Relaxed structures from a DFT study of interstitial Ti in Te (P3121)

They can include metastable forms and reference structures, such as a clean host or a free molecule. Learned potentials proposed many of the starting structures, and made any amorphous part.

A periodic cell (Te117Ti, charge +3, atomic moments summing to 0.8 μB), relaxed in r2SCAN+rVV10:
118
Lattice="11.1806 11.6192 5.9455 -11.1806 11.6192 -5.9455 -6.7084 11.6192 11.8911" pbc="T T T"
Te -9.969 11.56 -3.993
Te -5.05 8.787 -1.96
Te -7.275 12.69 -1.984
Te -9.56 16.522 -1.995
Te -5.048 16.548 -1.967
Te -5.036 6.72 0.024
Te -0.622 6.696 0.032
Te -2.828 10.611 0.042
Te -7.219 10.655 0.044
Te -9.545 14.443 -0.007
Te -5.072 14.443 0.02
Te -2.937 18.222 -0.032
Te -11.78 18.316 0.011
Te -7.382 18.305 -0.022
Te -0.611 22.212 -0.022
Te -0.534 14.509 0.051
Te -1.054 3.805 2.007
Te 3.421 3.873 1.971
Te -3.251 7.736 2
Te 1.179 7.738 1.994
Te -1.02 11.617 2.008
Te 3.464 11.614 1.994
Te -5.456 11.659 2.021
Te -12.223 15.474 1.99
Te -7.779 15.475 1.975
Te -3.297 15.474 1.982
Te 1.312 15.55 1.98
Te -5.619 19.311 1.965
Te -14.445 19.37 1.99
Te -10.003 19.356 1.991
Te -1.167 19.467 2.005
Te -3.317 23.237 1.982
Te 3.969 16.473 3.947
Te 1.898 20.401 3.941
Te -3.015 20.507 3.936
Te -0.563 24.233 3.913
Te -2.83 4.89 3.978
Te -5.05 8.79 3.993
Te -0.6 8.784 3.987
Te 3.84 8.792 3.96
Te -7.327 12.648 3.975
Te 1.668 12.649 3.972
Te 6.11 12.627 3.967
Te -2.798 12.672 3.999
Te -9.548 16.507 3.96
Te -5.104 16.495 3.954
Te -0.586 16.547 3.983
Te -11.779 20.42 3.959
Te -7.351 20.399 3.966
Te -5.093 24.304 3.969
Ti -0.551 19.364 5.049
Te -9.549 14.428 5.946
Te -3.069 18.231 5.949
Te -11.783 18.33 5.946
Te -7.309 10.569 5.968
Te -2.797 10.611 5.975
Te 1.643 10.581 5.957
Te 6.073 10.553 5.955
Te -5.088 14.413 5.953
Te 3.908 14.439 5.968
Te 8.331 14.429 5.954
Te -0.521 14.501 6.019
Te -7.354 18.317 5.957
Te 1.94 18.363 5.993
Te -13.984 22.212 5.953
Te -9.536 22.197 5.966
Te -5.106 22.224 5.96
Te -0.582 22.194 5.974
Te -7.297 26.06 5.967
Te -2.823 26.067 5.958
Te -5.515 11.63 7.925
Te 3.427 11.613 7.939
Te -1.002 11.654 7.949
Te -7.774 15.479 7.934
Te -3.313 15.465 7.935
Te -1.202 19.195 7.9
Te -9.99 19.363 7.945
Te -12.198 23.221 7.943
Te -3.312 23.252 7.938
Te -5.491 27.108 7.944
Te 1.254 15.538 7.975
Te 5.69 15.478 7.95
Te -5.637 19.386 7.975
Te -7.774 23.236 7.961
Te 1.294 23.192 7.971
Te -9.953 27.099 7.952
Te 3.585 19.49 8.109
Te -7.317 12.674 9.893
Te -2.824 12.683 9.923
Te 1.652 12.656 9.925
Te -9.552 16.517 9.919
Te -5.111 16.528 9.91
Te 3.906 16.525 9.94
Te -0.558 24.225 9.895
Te -9.534 24.307 9.944
Te -5.082 24.309 9.903
Te -7.288 28.169 9.919
Te -2.823 28.152 9.903
Te -5.059 32.05 9.897
Te -0.599 16.496 9.952
Te -7.393 20.418 9.961
Te 1.607 20.391 9.959
Te -2.982 20.537 9.973
Te -5.067 14.449 11.887
Te -0.574 14.433 11.935
Te 1.631 18.304 11.925
Te 6.129 18.314 11.922
Te -2.873 18.398 11.884
Te -5.039 22.188 11.883
Te -0.6 22.177 11.908
Te -2.837 26.081 11.903
Te -5.07 29.957 11.859
Te -3.139 30.878 13.744
Te -1.067 19.367 13.881
Te 3.423 19.351 13.888
Te 1.198 23.197 13.888
Te -0.984 27.064 13.856
Te 1.608 20.349 15.87

A periodic cell (Te54Ti, charge +3, atomic moments summing to 0.8 μB), relaxed in r2SCAN+rVV10:
55
Lattice="-13.4167 0 0 -6.7084 -11.6192 0 -6.7084 3.8731 11.8911" pbc="T T T"
Te -13.758 -8.852 0.023
Te -9.58 -8.743 0
Te -16.261 -4.812 0.127
Te -9.954 -3.767 1.923
Te -5.57 -3.817 1.943
Te -3.236 0.018 1.942
Te -12.236 0.087 1.91
Te -7.78 -7.668 1.955
Te -12.037 -7.637 2.02
Te -7.713 0.059 1.961
Te -14.316 -3.781 2.087
Te -16.553 -7.677 2.244
Te -13.978 -6.739 3.89
Te -9.52 -6.653 3.922
Te -7.283 -2.76 3.876
Te -16.214 -2.704 3.903
Te -11.758 -2.741 3.861
Te -9.502 1.047 3.941
Te -14.036 1.1 3.878
Te -4.988 1.062 3.914
Te -18.633 -6.535 4.124
Te -7.266 -4.992 5.829
Te -11.882 -4.932 5.844
Te -14.007 -8.895 5.91
Te -18.586 -8.793 5.942
Te -9.549 -1.058 5.921
Te -14.031 -0.978 5.884
Te -5.036 -1.015 5.902
Te -22.946 -8.767 5.967
Te -16.313 -4.827 5.961
Te -9.993 -3.977 7.742
Te -18.808 -3.946 7.777
Te -16.651 -7.815 7.882
Te -21.107 -7.675 7.896
Te -12.283 -7.715 7.862
Te -14.555 -3.788 7.932
Te -7.721 -0.049 7.906
Te -16.662 0.085 7.902
Te -12.235 0.097 7.871
Te -18.393 -6.766 9.818
Te -14.118 -6.776 9.785
Te -11.661 -2.872 9.758
Te -20.597 -2.844 9.839
Te -9.482 1.005 9.833
Te -18.446 1.143 9.835
Te -13.994 1.138 9.828
Te -22.984 -6.576 9.855
Te -16.3 -2.743 9.866
Ti -22.854 -3.71 11.494
Te -11.888 -4.983 11.739
Te -14.011 -1.003 11.811
Te -7.322 2.799 11.843
Te -18.459 -0.921 11.871
Te -11.775 2.801 11.863
Te -16.241 2.927 11.886

A periodic cell (Te117Ti, charge +3, atomic moments summing to 0.7 μB), relaxed in r2SCAN+rVV10:
118
Lattice="11.1806 11.6192 5.9455 -11.1806 11.6192 -5.9455 -6.7084 11.6192 11.8911" pbc="T T T"
Te -9.999 11.565 -3.968
Te -5.135 8.753 -1.98
Te -7.302 12.634 -1.993
Te -9.563 16.487 -2.011
Te -5.067 16.512 -2.005
Te -7.345 18.243 -0.094
Te -2.807 18.265 -0.103
Te -5.094 6.669 0.007
Te -0.648 6.767 0.045
Te -2.834 10.543 -0.01
Te -7.297 10.564 0.003
Te -9.561 14.393 -0.025
Te -0.583 14.401 -0.028
Te -5.049 14.473 0.027
Te -11.837 18.293 -0.029
Te -0.602 22.171 -0.024
Te -5.457 19.229 1.772
Te -0.975 19.244 1.821
Te 1.252 15.404 1.937
Te -3.31 23.16 1.944
Te -1.026 3.847 1.952
Te 3.425 3.823 1.978
Te -3.311 7.715 1.988
Te 1.164 7.743 2.006
Te -5.523 11.595 1.989
Te -1.007 11.583 1.99
Te 3.492 11.582 1.99
Te -12.209 15.447 1.953
Te -7.808 15.457 1.953
Te -3.233 15.504 1.97
Te -14.498 19.331 1.983
Te -10.075 19.297 1.958
Te 3.393 19.331 1.994
Te -7.154 20.326 3.823
Te -2.822 4.892 3.94
Te 3.867 8.749 3.92
Te 1.658 12.602 3.949
Te 6.135 12.635 3.939
Te -0.519 16.431 3.904
Te -9.628 16.468 3.907
Te -5.063 16.619 3.937
Te -5.071 24.297 3.856
Te -0.598 24.265 3.941
Te -5.099 8.763 3.972
Te -0.637 8.78 3.973
Te -2.814 12.625 3.952
Te -7.302 12.676 3.972
Te 3.879 16.473 3.963
Te -11.8 20.371 3.956
Te -2.741 20.374 3.982
Te 1.621 20.374 3.968
Ti -5.023 19.636 5.657
Te 1.638 10.53 5.934
Te 6.09 10.529 5.891
Te -7.283 10.598 5.944
Te -2.831 10.562 5.95
Te -9.528 14.439 5.939
Te -0.568 14.409 5.943
Te 3.861 14.38 5.935
Te 8.368 14.442 5.92
Te -5.011 14.538 5.94
Te -7.355 18.287 5.875
Te -9.513 22.158 5.924
Te -7.29 26.026 5.936
Te -2.82 26.053 5.917
Te -11.81 18.288 5.951
Te -2.612 18.301 6.011
Te 1.638 18.307 5.967
Te -14.017 22.15 5.951
Te -0.556 22.216 5.963
Te -5.117 22.37 6.093
Te -5.486 11.616 7.921
Te -1.025 11.58 7.928
Te 3.433 11.586 7.888
Te 1.217 15.443 7.933
Te 5.668 15.388 7.93
Te -7.739 15.519 7.913
Te -3.234 15.502 7.945
Te -10.056 19.343 7.936
Te 3.456 19.319 7.925
Te -12.231 23.188 7.924
Te 1.245 23.222 7.918
Te -5.473 27.049 7.897
Te -9.972 27.053 7.923
Te -7.82 23.24 7.957
Te -3.126 23.257 8.037
Te -0.883 19.431 8.067
Te -5.36 19.386 8.297
Te -7.301 12.641 9.895
Te -2.814 12.607 9.909
Te 1.653 12.612 9.887
Te -9.55 16.529 9.892
Te -0.561 16.465 9.921
Te 3.884 16.472 9.91
Te 1.678 20.367 9.91
Te -0.591 24.243 9.902
Te -9.602 24.309 9.896
Te -5.011 24.258 9.934
Te -7.274 28.087 9.864
Te -2.816 28.112 9.891
Te -5.102 32.029 9.893
Te -5.045 16.45 9.958
Te -2.778 20.405 9.979
Te -7.484 20.579 10.12
Te -5.071 14.359 11.908
Te -0.589 14.382 11.893
Te -2.844 18.253 11.922
Te 1.664 18.268 11.893
Te 6.101 18.292 11.884
Te -5.036 22.186 11.921
Te -0.579 22.158 11.89
Te -2.805 26.041 11.892
Te -5.141 29.937 11.899
Te 3.453 19.33 13.844
Te -1.042 19.323 13.857
Te 1.229 23.217 13.876
Te -1.025 27.078 13.881
Te 1.643 20.388 15.79

A periodic cell (Te54Ti, charge -4, atomic moments summing to 1.3 μB), relaxed in r2SCAN+rVV10:
55
Lattice="-13.4167 0 0 -6.7084 -11.6192 0 -6.7084 3.8731 11.8911" pbc="T T T"
Te -18.519 -8.992 0.039
Te -16.351 -5.121 0.041
Te -11.893 -5.131 0.001
Te -13.991 -1.223 0.038
Te -5.292 -0.924 0.098
Te -12.319 -7.667 1.931
Te -14.502 -3.898 1.936
Te -7.598 -0.108 1.87
Te -16.654 -7.836 2.025
Te -7.612 -7.621 2.008
Te -10.005 -3.92 1.985
Te -5.332 -3.793 2.034
Te -12.051 -0.137 1.991
Te -3.004 0.133 2.017
Te -7.253 -2.671 3.825
Te -14.058 0.796 3.827
Te -9.487 1.084 3.823
Te -14.024 -6.685 3.923
Te -9.454 -6.571 3.89
Te -16.396 -2.906 3.869
Te -11.862 -2.863 3.915
Te -4.889 1.129 3.857
Te -18.419 -6.938 4.073
Te -14.242 -1.512 5.789
Te -18.337 -1.113 5.8
Te -22.896 -8.749 5.931
Te -7.318 -4.853 5.895
Te -9.593 -0.89 5.948
Te -18.639 -9.297 6.007
Te -14.089 -9.055 6.007
Te -16.414 -5.325 6.024
Te -11.826 -5.024 5.972
Ti -9.6 1.592 7.591
Te -16.553 -0.013 7.847
Te -21.108 -7.662 7.944
Te -18.976 -3.76 7.893
Te -14.424 -3.816 7.874
Te -9.964 -3.708 7.931
Te -12.061 -7.598 8.027
Te -12.046 0.001 8.015
Te -7.384 0.077 7.955
Te -16.552 -7.369 8.245
Te -16.233 -2.844 9.836
Te -20.792 -2.54 9.754
Te -18.356 1.074 9.843
Te -22.929 -6.619 9.879
Te -13.736 -6.528 9.95
Te -11.7 -2.683 9.891
Te -14.019 1.015 9.893
Te -18.757 -6.447 10.103
Te -9.61 1.548 10.226
Te -20.97 -5.11 11.783
Te -16.198 -4.894 11.888
Te -14.007 -1.061 11.854
Te -16.351 2.559 11.875

A periodic cell (Te54Ti, charge +1, atomic moments summing to 0.8 μB), relaxed in r2SCAN+rVV10:
55
Lattice="-13.4167 0 0 -6.7084 -11.6192 0 -6.7084 3.8731 11.8911" pbc="T T T"
Te -9.553 -8.834 0.006
Te -11.792 -5.015 0.049
Te -5.054 -1.035 0.035
Te -9.483 -1.249 0.233
Ti -16.312 -10.173 0.302
Te -12.273 -7.77 2.023
Te -7.816 -7.757 2.009
Te -16.725 -7.644 1.966
Te -5.495 -3.874 1.977
Te -14.42 -3.812 1.986
Te -12.115 0.031 1.981
Te -3.231 0.031 2.008
Te -10.012 -4.131 2.075
Te -7.803 0.076 2.149
Te -11.718 -2.878 3.946
Te -16.183 -2.776 3.932
Te -13.955 1.138 3.915
Te -9.601 -6.764 3.953
Te -18.533 -6.685 4.005
Te -14.003 -6.699 3.954
Te -7.223 -2.933 3.958
Te -4.958 1.063 3.988
Te -9.626 1.09 4.069
Te -14.063 -8.852 5.935
Te -11.796 -4.929 5.948
Te -13.972 -0.991 5.902
Te -22.918 -8.902 5.987
Te -18.528 -8.816 5.979
Te -20.683 -5.049 5.95
Te -16.243 -4.915 5.951
Te -18.444 -1.076 5.988
Te -9.583 -1.09 6.016
Te -9.994 -3.622 7.843
Te -21.144 -7.759 7.944
Te -12.249 -7.772 7.878
Te -16.65 -7.72 7.912
Te -18.916 -3.86 7.927
Te -14.476 -3.815 7.91
Te -12.213 0.147 7.899
Te -16.672 -0.008 7.972
Te -7.728 0.057 7.955
Te -23.148 -6.488 9.561
Te -11.735 -2.538 9.741
Te -20.713 -2.712 9.782
Te -18.393 -6.725 9.874
Te -13.944 -6.669 9.867
Te -16.232 -2.825 9.881
Te -18.403 1.034 9.934
Te -13.989 1.135 9.887
Te -9.47 1.147 9.892
Te -20.629 -4.947 11.742
Te -11.838 -4.706 11.814
Te -22.896 -0.973 11.867
Te -13.975 -1.041 11.871
Te -20.646 2.858 11.877

A periodic cell (Te54Ti, charge +4), relaxed in HSE06:
55
Lattice="-13.4167 0 0 -6.7084 -11.6192 0 -6.7084 3.8731 11.8911" pbc="T T T"
Te -5.199 -8.455 0.007
Te -11.8 -4.892 0.025
Te -16.138 -4.838 0.023
Te -9.476 -1.206 0.065
Te -5.055 -1.039 0.051
Ti -16.547 -10.111 0.627
Te -12.192 0.018 1.94
Te -12.416 -7.747 2.022
Te -7.898 -7.728 1.974
Te -10.045 -3.913 2.014
Te -5.481 -3.933 1.959
Te -14.442 -3.796 2.022
Te -3.32 0.035 2.003
Te -16.834 -7.644 2.068
Te -7.695 0.039 2.089
Te -9.606 -6.788 3.934
Te -7.201 -2.931 3.923
Te -16.208 -2.79 3.942
Te -13.929 1.12 3.917
Te -14.108 -6.742 3.971
Te -11.714 -2.878 3.991
Te -5.04 1.023 3.972
Te -18.674 -6.553 4.079
Te -9.482 0.871 4.064
Te -22.814 -8.886 5.851
Te -20.619 -4.95 5.907
Te -13.985 -0.975 5.893
Te -14.041 -8.789 5.976
Te -11.843 -4.947 5.952
Te -16.253 -4.812 5.973
Te -9.474 -1.199 6.033
Te -18.456 -1.028 5.988
Te -18.533 -8.678 6.067
Te -20.831 -7.945 7.609
Te -12.322 -7.726 7.931
Te -10.049 -3.973 7.927
Te -18.933 -3.842 7.948
Te -14.533 -3.783 7.926
Te -16.702 -0.001 7.943
Te -12.197 -0.04 7.892
Te -16.686 -7.656 8.041
Te -7.716 -0.059 7.984
Te -11.681 -2.654 9.746
Te -20.765 -2.78 9.787
Te -18.468 -6.739 9.941
Te -14.011 -6.652 9.882
Te -16.27 -2.821 9.89
Te -18.416 1.024 9.913
Te -13.884 0.958 9.863
Te -9.438 1.031 9.925
Te -23.004 -6.888 9.951
Te -20.776 -4.927 11.835
Te -7.277 2.908 11.842
Te -16.301 -4.904 11.881
Te -13.955 -1.071 11.865

A periodic cell (Te54Ti, charge +3, net moment 1 μB), relaxed in HSE06:
55
Lattice="-13.4167 0 0 -6.7084 -11.6192 0 -6.7084 3.8731 11.8911" pbc="T T T"
Te -9.584 -8.765 0.013
Te -11.788 -4.9 0.029
Te -5.044 -1.047 0.035
Ti -16.411 -10.001 0.647
Te -7.896 -7.714 2.011
Te -16.879 -7.565 2.027
Te -10.032 -3.931 2.019
Te -5.495 -3.911 1.971
Te -14.455 -3.795 2.007
Te -7.729 -0.058 2.026
Te -12.196 0.038 1.96
Te -3.315 0.03 2.002
Te -12.339 -7.71 2.055
Te -7.21 -2.946 3.942
Te -16.212 -2.797 3.941
Te -13.94 1.106 3.918
Te -9.6 -6.766 3.982
Te -14.098 -6.727 3.951
Te -11.711 -2.91 3.988
Te -9.473 0.859 4.022
Te -5.026 1.02 3.97
Te -18.669 -6.59 4.104
Te -20.638 -4.966 5.944
Te -13.977 -0.98 5.897
Te -22.839 -8.836 5.954
Te -14.071 -8.808 5.95
Te -18.571 -8.71 6.05
Te -11.845 -4.97 5.97
Te -16.255 -4.834 5.969
Te -9.478 -1.188 6.006
Te -18.452 -1.025 5.976
Te -20.933 -7.843 7.795
Te -12.329 -7.758 7.899
Te -10.058 -3.982 7.944
Te -14.533 -3.799 7.929
Te -16.698 -0.003 7.942
Te -12.206 -0.006 7.885
Te -16.712 -7.7 7.975
Te -18.93 -3.845 7.957
Te -7.719 -0.026 7.956
Te -20.733 -2.787 9.82
Te -11.704 -2.71 9.793
Te -22.965 -6.918 9.858
Te -18.437 -6.746 9.914
Te -13.994 -6.675 9.873
Te -16.259 -2.826 9.896
Te -18.432 1.015 9.898
Te -13.891 0.981 9.862
Te -9.438 1.065 9.889
Te -20.65 -4.877 11.839
Te -11.964 -4.659 11.866
Te -13.95 -1.058 11.865
Te -22.868 -0.937 11.886
Te -16.257 2.645 11.89
Te -7.261 2.906 11.861

A periodic cell (Te54Ti, charge +2), relaxed in HSE06:
55
Lattice="-13.4167 0 0 -6.7084 -11.6192 0 -6.7084 3.8731 11.8911" pbc="T T T"
Te -11.79 -4.967 0.043
Te -7.253 -4.924 0.006
Te -16.161 -4.811 0.014
Te -13.891 -0.961 0.007
Te -5.043 -1.014 0.064
Ti -16.297 -10.195 0.297
Te -9.456 -1.186 0.258
Te -12.324 -7.789 2.045
Te -7.872 -7.778 1.985
Te -16.783 -7.721 1.974
Te -5.517 -3.901 1.978
Te -14.443 -3.819 2.016
Te -12.109 0.039 2.002
Te -3.272 0.024 2.015
Te -10.048 -4.131 2.063
Te -7.872 0.109 2.195
Te -13.929 1.105 3.932
Te -18.549 -6.758 4.011
Te -14.031 -6.758 3.969
Te -9.602 -6.841 3.958
Te -7.227 -2.979 3.952
Te -11.701 -2.929 3.954
Te -16.189 -2.81 3.953
Te -4.947 1.019 4.009
Te -9.648 1.049 4.13
Te -14.076 -8.83 5.95
Te -20.659 -5.001 5.943
Te -11.805 -4.921 5.949
Te -13.956 -0.964 5.916
Te -22.899 -8.886 5.992
Te -18.546 -8.776 6.025
Te -16.244 -4.864 5.958
Te -18.439 -1.043 5.998
Te -9.58 -1.074 6.051
Te -10.036 -3.694 7.813
Te -21.168 -7.773 7.946
Te -12.305 -7.799 7.879
Te -16.723 -7.734 7.947
Te -18.967 -3.862 7.925
Te -14.539 -3.822 7.924
Te -12.268 0.094 7.937
Te -16.707 -0.031 7.977
Te -7.774 0.009 7.985
Te -23.155 -6.544 9.578
Te -11.7 -2.611 9.722
Te -20.756 -2.749 9.764
Te -18.422 -6.771 9.912
Te -13.934 -6.715 9.874
Te -16.25 -2.858 9.897
Te -18.401 0.995 9.943
Te -13.974 1.039 9.932
Te -9.463 1.1 9.938
Te -20.649 -4.884 11.767
Te -11.824 -4.717 11.793
Te -16.272 -4.942 11.889

A periodic cell (Te54Ti, charge +1, net moment 1 μB), relaxed in HSE06:
55
Lattice="-13.4167 0 0 -6.7084 -11.6192 0 -6.7084 3.8731 11.8911" pbc="T T T"
Te -9.547 -8.733 0.006
Te -16.192 -4.99 0.028
Te -5.018 -1.057 0.014
Te -13.944 -1.017 0.047
Te -10.073 -3.911 1.825
Te -12.258 0.288 1.911
Te -12.302 -7.826 2.026
Te -16.815 -7.724 1.978
Te -7.806 -7.699 1.956
Te -14.399 -3.895 1.998
Te -5.485 -3.873 1.975
Te -7.768 0.022 1.992
Te -3.277 -0.016 1.98
Ti -11.789 -5.307 3.678
Te -11.678 -2.637 3.715
Te -7.234 -2.877 3.908
Te -13.97 1.081 3.928
Te -18.454 -6.704 3.974
Te -16.123 -2.914 3.969
Te -4.983 0.949 3.959
Te -9.464 1.01 3.959
Te -14.039 -6.95 4.052
Te -9.368 -6.734 4.092
Te -18.427 -1.096 5.939
Te -9.547 -1.111 5.93
Te -13.916 -1.008 5.918
Te -22.96 -8.853 6.045
Te -18.48 -8.778 5.966
Te -20.624 -4.86 5.972
Te -16.176 -4.916 5.993
Te -14.009 -9.072 6.13
Te -11.984 -5.111 6.306
Te -21.181 -7.738 7.949
Te -10.036 -3.839 7.892
Te -7.792 -0.133 7.947
Te -16.725 0.003 7.914
Te -12.215 0.029 7.904
Te -16.752 -7.777 7.954
Te -18.904 -3.861 7.954
Te -14.5 -3.832 8
Te -12.305 -8.005 8.058
Te -20.708 -2.855 9.849
Te -18.513 1.011 9.836
Te -14.01 -6.796 9.912
Te -18.438 -6.747 9.904
Te -22.883 -6.644 9.884
Te -16.233 -2.792 9.918
Te -11.73 -2.765 9.857
Te -9.451 0.936 9.933
Te -13.925 1.005 9.871
Te -20.764 -4.9 11.842
Te -18.564 -1.095 11.789
Te -11.845 -4.832 11.88
Te -13.914 -1.037 11.875
Te -16.196 2.953 11.876

A periodic cell (Te54Ti), relaxed in HSE06:
55
Lattice="-13.4167 0 0 -6.7084 -11.6192 0 -6.7084 3.8731 11.8911" pbc="T T T"
Te -9.508 -8.735 0.012
Te -7.164 -4.88 0.019
Te -5.032 -0.921 0.029
Te -18.389 -8.902 0.112
Te -13.922 -1.06 0.061
Te -16.178 -5.109 0.273
Te -12.388 -7.653 1.921
Te -7.745 -7.72 1.987
Te -10.059 -3.912 1.974
Te -5.441 -3.79 1.988
Te -12.147 0.027 1.996
Te -7.707 0.141 1.967
Te -3.289 0.113 2.005
Te -16.597 -7.761 2.096
Te -14.329 -3.775 2.097
Te -14.129 -6.737 3.906
Te -9.487 -6.745 3.922
Te -11.925 -3.027 3.879
Te -7.23 -2.764 3.878
Te -9.483 1.057 3.906
Te -18.402 -6.682 3.964
Te -16.14 -2.78 3.995
Te -13.887 0.984 3.954
Te -5.006 1.132 3.954
Te -12.158 -5.276 5.769
Te -9.68 -1.476 5.753
Te -22.865 -8.774 5.938
Te -7.296 -4.809 5.9
Te -13.952 -1.108 5.9
Te -14.233 -9.126 6.01
Te -18.403 -8.701 5.952
Te -16.253 -4.843 5.979
Te -5.028 -0.897 5.97
Te -12.113 0.02 7.809
Te -12.396 -7.803 7.855
Te -21.121 -7.715 7.902
Te -10.206 -4.191 7.886
Te -14.498 -3.86 7.948
Te -19.077 -3.73 7.89
Te -16.606 0.066 7.943
Te -16.696 -7.701 7.972
Te -7.587 0.203 8.082
Ti -9.72 -1.47 8.291
Te -20.804 -2.636 9.823
Te -22.852 -6.782 9.874
Te -13.961 -6.79 9.895
Te -18.43 -6.654 9.885
Te -11.743 -3.045 9.903
Te -16.175 -2.811 9.905
Te -13.78 0.983 9.892
Te -18.154 1.19 9.928
Te -9.495 0.742 10.047
Te -20.817 -4.86 11.877
Te -18.472 -0.94 11.863
Te -16.07 2.796 11.878

A periodic cell (Te54Ti, charge -1, net moment 1 μB), relaxed in HSE06:
55
Lattice="-13.4167 0 0 -6.7084 -11.6192 0 -6.7084 3.8731 11.8911" pbc="T T T"
Te -18.443 -8.861 0.009
Te -13.978 -8.917 0.003
Te -11.744 -4.893 0.044
Te -5.14 -0.955 0.004
Te -2.908 -4.894 0.068
Te -9.468 -1.041 0.09
Te -16.672 -7.452 1.88
Te -12.271 -7.756 2.01
Te -7.834 -7.737 1.957
Te -10.034 -3.871 2.033
Te -14.565 -3.816 2.012
Te -5.591 -3.65 1.971
Te -12.414 -0.09 1.997
Te -3.349 0.028 2.013
Te -7.858 0.092 2.109
Te -16.667 -10.3 3.597
Te -18.436 -6.489 3.756
Te -14.023 -6.73 3.908
Te -14.22 0.893 3.888
Te -9.495 -6.744 3.955
Te -11.729 -2.969 4.037
Te -16.259 -2.854 3.994
Te -7.316 -2.739 3.971
Te -5.078 1.081 3.977
Te -18.731 -8.657 5.573
Te -14.043 -8.767 5.881
Te -20.674 -4.881 5.936
Te -14.043 -1.041 5.93
Te -22.945 -8.767 5.971
Te -16.221 -4.941 5.985
Te -5.075 -0.94 5.998
Te -11.743 -5.103 6.06
Te -9.554 -1.162 6.187
Ti -9.813 1.539 6.234
Te -21.028 -7.748 7.935
Te -18.955 -3.854 7.918
Te -14.486 -3.847 7.942
Te -12.2 0.048 7.887
Te -16.355 -7.706 8.04
Te -9.968 -4.138 8.013
Te -16.707 0.063 7.962
Te -7.923 0.149 8.056
Te -11.952 -7.717 8.171
Te -18.342 -6.799 9.786
Te -13.963 1.132 9.842
Te -22.713 -6.752 9.946
Te -20.645 -2.969 9.92
Te -11.671 -3.015 9.896
Te -16.201 -2.841 9.889
Te -13.72 -6.731 9.981
Te -18.371 1.086 9.951
Te -9.68 1.125 9.995
Te -16.285 -4.912 11.877
Te -13.959 -0.889 11.857
Te -7.409 2.766 11.879

A periodic cell (Te54Ti, charge -2), relaxed in HSE06:
55
Lattice="-13.4167 0 0 -6.7084 -11.6192 0 -6.7084 3.8731 11.8911" pbc="T T T"
Te -13.929 -8.94 0.027
Te -5.003 -8.575 0.016
Te -7.55 -5.166 0.046
Te -11.734 -4.842 0.045
Te -9.566 -1.078 0.085
Te -12.052 -7.568 1.811
Te -5.711 -3.878 1.917
Te -3.522 -0.3 1.947
Te -12.407 0.224 1.933
Te -16.577 -7.624 1.99
Te -9.995 -3.759 2.048
Te -14.486 -3.68 1.989
Te -7.72 -0.02 1.999
Te -7.655 -7.394 2.127
Ti -9.785 -9.189 2.348
Te -5.01 1.093 3.813
Te -20.85 -10.305 3.853
Te -13.771 -6.676 3.898
Te -18.148 -6.552 3.979
Te -7.236 -2.937 4.003
Te -16.298 -2.773 3.959
Te -11.709 -2.704 3.966
Te -9.39 1.029 3.957
Te -9.531 -6.888 4.054
Te -18.482 -8.725 5.903
Te -13.815 -8.671 5.915
Te -16.122 -4.93 5.924
Te -14.18 -0.971 5.918
Te -11.728 -4.732 5.988
Te -9.425 -0.971 5.988
Te -20.707 -5.136 6.095
Te -18.529 -1.331 6.147
Te -23.018 -9.085 6.212
Te -12.43 0.116 7.847
Te -16.814 -7.789 7.91
Te -12.13 -7.593 7.923
Te -14.49 -3.659 7.898
Te -7.617 0.028 7.928
Te -21.188 -7.815 7.996
Te -18.913 -4.112 7.997
Te -9.959 -3.752 7.961
Te -16.781 -0.11 7.961
Te -18.706 -6.898 9.783
Te -13.936 -6.545 9.798
Te -16.286 -2.809 9.842
Te -9.44 1.076 9.823
Te -20.568 -3.017 9.928
Te -11.665 -2.683 9.891
Te -14.156 1.001 9.855
Te -18.444 1.063 9.892
Te -22.864 -6.738 9.96
Te -16.385 -5.381 11.714
Te -12.123 2.507 11.706
Te -7.306 3.01 11.819
Te -22.84 -0.917 11.88

A periodic cell (Te54Ti, charge -4), relaxed in HSE06:
55
Lattice="-13.4167 0 0 -6.7084 -11.6192 0 -6.7084 3.8731 11.8911" pbc="T T T"
Te -18.377 -8.819 0.011
Te -9.5 -8.75 0.023
Te -14.17 -8.7 0.023
Te -2.863 -4.875 0.021
Te -13.812 -1.017 0.006
Te -5.315 -0.852 0.054
Te -7.598 -0.098 1.849
Te -16.632 -7.799 2.008
Te -12.402 -7.678 1.994
Te -7.699 -7.721 1.977
Te -14.596 -3.921 1.995
Te -9.924 -3.888 1.962
Te -3.095 0.01 1.968
Te -5.314 -3.828 2.072
Te -12.08 -0.076 2.057
Te -14.175 0.639 3.804
Te -9.375 1.126 3.822
Te -9.459 -6.733 3.898
Te -16.5 -3.007 3.859
Te -11.746 -2.891 3.934
Te -7.237 -2.811 3.866
Te -4.891 0.901 3.879
Te -14.094 -6.708 3.978
Te -18.432 -7.07 4.092
Te -14.214 -1.499 5.719
Te -18.315 -1.176 5.82
Te -18.593 -9.297 5.891
Te -22.863 -8.778 5.91
Te -11.788 -4.937 5.943
Te -7.316 -4.804 5.938
Te -9.486 -0.802 5.921
Te -14.093 -8.974 6.059
Te -16.463 -5.306 6.163
Ti -9.694 1.681 7.627
Te -16.473 -0.143 7.78
Te -21.146 -7.704 7.898
Te -14.591 -3.904 7.872
Te -10.056 -3.83 7.906
Te -7.553 -0.004 7.878
Te -12.192 -7.764 7.967
Te -19.142 -3.719 7.98
Te -11.917 -0.011 8.03
Te -16.648 -7.322 8.358
Te -22.903 -6.707 9.841
Te -20.952 -2.413 9.779
Te -18.259 0.925 9.774
Te -13.899 0.911 9.806
Te -13.671 -6.64 9.95
Te -16.266 -2.909 9.857
Te -11.739 -2.792 9.886
Te -18.886 -6.43 10.14
Te -9.519 1.797 10.199
Te -13.957 -1.006 11.827
Te -16.193 2.801 11.844
Te -18.448 -1.021 11.877
